Trigonal Sc8C4N from first principles

The starting structure is a calculated one from the Alexandria database (agm006072692).

Method
Structure relaxed by r2SCAN in our DFT code. Also run on that structure: v2-sregTM (VASP). Relaxed separately: PBEsol (our DFT code) and the machine-learned potential MACE-MPA-0.

Computing times, on virtual CPUs of a shared AMD EPYC server
Method | k-points | One run
r2SCAN (our DFT code) | 6×6×6 | 48 s on 1 CPU
r2SCAN (VASP) | 6×6×6 | not given
PBEsol (our DFT code) | 6×6×6 | 30 s on 1 CPU
v2-sregTM (VASP) | 6×6×6 | not given
r2SCAN+rVV10 (our DFT code) | 6×6×6 | 48 s on 1 CPU
HSE06 (our DFT code) | 6×6×6 | 54 s on 8 CPUs
MACE-MPA-0 | n/a | under 1 s on 1 CPU
One run is the wall time to compute the 13-atom cell from scratch, at fixed geometry with those k-points, plus any analysis of its bands, orbitals and charges, which differs between methods.

The formation energy's elemental references include diamond-cubic C. v2-sregTM is a simplified and regularised form of Tao and Mo's meta-GGA. The density of states is a broadened average over interpolated bands, and can be 20% or more from the value at the Fermi level itself. A review of the runs doubts the density of states, as the average over energy may be far from the value at the Fermi level itself, and can even change the other way.

Structure
The crystal is trigonal, R-3m (No. 166, hexagonal axes), with a = 6.629 Å, c = 16.222 Å. Its sites are C 3a (0, 0, 0), 9e (0, 1/2, 0); N 3b (0, 0, 1/2); Sc 6c (0, 0, 0.2601), 18h (0.1727, 0.3453, 0.0779).

Stability
At 0 K, PBEsol finds no imaginary vibration at the zone centre.

Properties
Property | Method and value
Formation energy (eV/atom) | r2SCAN gives −0.853, PBEsol gives −0.719, MACE-MPA-0 gives −0.710
Bulk modulus (GPa) | PBEsol gives 110, MACE-MPA-0 gives 109
Density of states within 0.4 eV of E_F (states/eV per atom) | r2SCAN gives 0.51, PBEsol gives 0.61, v2-sregTM gives 0.56
Shear modulus (GPa) | PBEsol gives 69, MACE-MPA-0 gives 66

LDA in the program GPAW has no result, as it didn't converge within the allowed steps.